Trigonal Co3NiTe8 from first principles

This crystal was built from NiTe2 (Pa-3) by replacing 75% of the Ni by Co in an ordered pattern.

Structure relaxed by r2SCAN in the program VASP. Relaxed separately: PBEsol (VASP) and the machine-learned potential PET-OMat-S.

Computing times, on virtual CPUs of a shared Intel Xeon server
Method | k-points | One run
r2SCAN (VASP) | 5×5×5 | not given
r2SCAN (GPAW) | 5×5×5 | 3.6 min on 8 CPUs
PBEsol (VASP) | 5×5×5 | not given
OFR2 (VASP) | 5×5×5 | not given
PET-OMat-S | n/a | under 1 s on 1 CPU
PBEsol+DMFT (w2dynamics) | 6×6×6 | not given
One run is the wall time to compute the 12-atom cell from scratch, at fixed geometry with those k-points, plus any analysis of its bands, orbitals and charges, which differs between methods. DMFT's k-points and times are for primitive cells, which can have fewer atoms, and one run covers its bands and all the iterations of its loop.

The properties listed below are for a state with no moment on Co or Ni. The density of states is a broadened average over interpolated bands, and can be 20% or more from the value at the Fermi level itself.

Formation energy (eV/atom): r2SCAN gives −0.128, PBEsol gives −0.243, PET-OMat-S gives −0.178
Volume per atom (Å³): r2SCAN gives 20.98, PBEsol gives 20.16, PET-OMat-S gives 21.29
Bulk modulus (GPa): PBEsol gives 103, PET-OMat-S gives 83
Density of states within 0.4 eV of E_F (states/eV per atom): r2SCAN gives 0.66, PBEsol gives 0.65
Shear modulus (GPa): PBEsol gives 63, PET-OMat-S gives 46
Debye temperature from elasticity (K): PBEsol gives 328, PET-OMat-S gives 283

It has no band gap in r2SCAN, and the states at the Fermi level are mainly Co d and Te p. Dynamical mean-field theory (PBEsol+DMFT in w2dynamics; U = 7.3 eV and J = 0.88 eV on Co d; U = 8.5 eV and J = 0.93 eV on Ni d; a static U of 2 eV on Te p) describes the paramagnet at 600 K. Such results depend on U and J, and some true Mott insulators stay metals. The paramagnet is a Fermi liquid. It has a mass enhancement of 1.4 and no large unscreened d moment.

At 0 K, PBEsol finds no imaginary vibration at the zone centre.

data_Co3NiTe8
_symmetry_space_group_name_H-M 'R-3'
_symmetry_Int_Tables_number 148
_cell_length_a 8.949
_cell_length_b 8.949
_cell_length_c 10.891
_cell_angle_alpha 90
_cell_angle_beta 90
_cell_angle_gamma 120
loop_
_atom_site_label
_atom_site_fract_x
_atom_site_fract_y
_atom_site_fract_z
Co1 0 0.5 0
Ni1 0 0 0
Te1 0.2478 0.26 0.1235
Te2 0 0 0.3651